Relaxed structures: MnO2

Biaxial strain was applied to MnO2 in the (001) plane. Positive strain is tensile. The atoms and the rest of the lattice relaxed, so that the only stress is the imposed one.

MnO2 (P42/mnm), spin-polarized, relaxed in HSE06:
{"group": "P4_2/mnm", "cell": {"a": 4.369, "c": 2.856}, "sites": [["Mn", "2a", 0, 0, 0], ["O", "4f", 0.1945, 0.8055, 0.5]]}

MnO2 (P42/mnm), -0.75% biaxial strain in the (001) plane, spin-polarized, relaxed in HSE06:
{"group": "P4_2/mnm", "cell": {"a": 4.336, "c": 2.87}, "sites": [["Mn", "2a", 0, 0, 0], ["O", "4f", 0.1943, 0.8057, 0.5]]}

MnO2 (P42/mnm), -0.75% biaxial strain in the (001) plane, spin-polarized, relaxed in PBEsol:
{"group": "P4_2/mnm", "cell": {"a": 4.338, "c": 2.844}, "sites": [["Mn", "2a", 0, 0, 0], ["O", "4f", 0.1963, 0.8037, 0.5]]}

MnO2 (P42/mnm), -0.75% biaxial strain in the (001) plane, spin-polarized, relaxed in r2SCAN:
{"group": "P4_2/mnm", "cell": {"a": 4.35, "c": 2.875}, "sites": [["Mn", "2a", 0, 0, 0], ["O", "4f", 0.195, 0.805, 0.5]]}

MnO2 (P42/mnm), +0.75% biaxial strain in the (001) plane, spin-polarized, relaxed in HSE06:
{"group": "P4_2/mnm", "cell": {"a": 4.402, "c": 2.843}, "sites": [["Mn", "2a", 0, 0, 0], ["O", "4f", 0.1946, 0.8054, 0.5]]}

MnO2 (P42/mnm), +0.75% biaxial strain in the (001) plane, spin-polarized, relaxed in PBEsol:
{"group": "P4_2/mnm", "cell": {"a": 4.403, "c": 2.814}, "sites": [["Mn", "2a", 0, 0, 0], ["O", "4f", 0.1968, 0.8032, 0.5]]}

MnO2 (P42/mnm), +0.75% biaxial strain in the (001) plane, spin-polarized, relaxed in r2SCAN:
{"group": "P4_2/mnm", "cell": {"a": 4.416, "c": 2.848}, "sites": [["Mn", "2a", 0, 0, 0], ["O", "4f", 0.1954, 0.8046, 0.5]]}

MnO2 (P42/mnm), +1.5% biaxial strain in the (001) plane, spin-polarized, relaxed in HSE06:
{"group": "P4_2/mnm", "cell": {"a": 4.434, "c": 2.831}, "sites": [["Mn", "2a", 0, 0, 0], ["O", "4f", 0.1946, 0.8054, 0.5]]}

MnO2 (P42/mnm), +1.5% biaxial strain in the (001) plane, spin-polarized, relaxed in PBEsol:
{"group": "P4_2/mnm", "cell": {"a": 4.436, "c": 2.8}, "sites": [["Mn", "2a", 0, 0, 0], ["O", "4f", 0.197, 0.803, 0.5]]}

MnO2 (P42/mnm), +1.5% biaxial strain in the (001) plane, spin-polarized, relaxed in r2SCAN:
{"group": "P4_2/mnm", "cell": {"a": 4.449, "c": 2.835}, "sites": [["Mn", "2a", 0, 0, 0], ["O", "4f", 0.1954, 0.8046, 0.5]]}

MnO2 (P42/mnm), +1.5% biaxial strain in the (001) plane, other dimensions held, spin-polarized, relaxed in HSE06:
{"group": "P4_2/mnm", "cell": {"a": 4.434, "c": 2.856}, "sites": [["Mn", "2a", 0, 0, 0], ["O", "4f", 0.1941, 0.8059, 0.5]]}

MnO2 (P42/mnm), +1.5% biaxial strain in the (001) plane, other dimensions held, spin-polarized, relaxed in PBEsol:
{"group": "P4_2/mnm", "cell": {"a": 4.436, "c": 2.829}, "sites": [["Mn", "2a", 0, 0, 0], ["O", "4f", 0.1962, 0.8038, 0.5]]}

MnO2 (P42/mnm), +1.5% biaxial strain in the (001) plane, other dimensions held, spin-polarized, relaxed in r2SCAN:
{"group": "P4_2/mnm", "cell": {"a": 4.449, "c": 2.861}, "sites": [["Mn", "2a", 0, 0, 0], ["O", "4f", 0.1949, 0.8051, 0.5]]}
